AlBiFe2O6 (C2/m)

This crystal was derived from ScBiFe2O6 (C2/m; itself made from BiFeO3 by substitution) by replacing Sc by Al.

VASP relaxed the cell in PBEsol, with PBE PAW potentials (O, Al, Fe, Bi_d), a 520 eV cutoff, Gaussian smearing of 0.1 eV. That geometry also served for r2SCAN (VASP).

Computing times, on virtual CPUs of a shared server
Method | k-points | Work | Runs | Total CPU time
PBEsol (VASP) | 8×8×4 | 5 cells of 10 atoms, relaxed | 80 | 19 h
r2SCAN (VASP) | 8×8×4 | 5 cells of 10 atoms, fixed geometry | 18 | 2.6 h
This crystal was computed as one of a series. A total includes any relaxation, mostly from another method's geometry, and further runs for band edges, spin states, other properties or references, whose cells and meshes can differ.

An atom moved by 1.1 Å as the cell relaxed, so its bonds may not be those that it was built with. The cell's proportions changed by 90% as it relaxed. A machine-learned potential finds that this structure, once disturbed, distorts and gains at least 393 meV per atom. The density of states is a broadened average over interpolated bands, and can be 20% or more from the value at the Fermi level itself. PBEsol often misses the gap of magnetic compounds like this one. Bulk AlBiFe2O6 was computed with parallel spins. At its relaxed geometry under PBEsol, one antiparallel start ends about 290 meV per magnetic atom lower, so the moment, gap and stability given are not the ground state's.

Method | Formation energy (eV/atom) | Spin moment per atom (μB) | Volume per atom (Å³) | Density of states at E_F (states/eV per atom)
PBEsol | −1.334 | 0.43 | 12.13 | 0.35
r2SCAN | n/a | 0.60 | n/a | n/a

It has no band gap in PBEsol, and the states at the Fermi level are mainly Fe d and O p. The machine-learned potential MACE-MPA-0 has no result, as it relaxes the crystal to another structure.

The crystal is monoclinic (C2/m). Its primitive cell in extended XYZ format, in Å:
10
Lattice="3.3195 -3.0279 -0.7142 3.3195 3.0279 -0.7142 -2.1734 0 6.5015" pbc="T T T"
O 1.814 1.817 3.937
O 1.814 -1.817 3.937
O 3.32 0 -0.714
O 2.652 -1.817 1.136
O 2.652 1.817 1.136
O 2.233 0 2.537
Al -1.087 0 3.251
Fe 1.749 0 4.126
Fe 2.717 0 0.947
Bi 0 0 0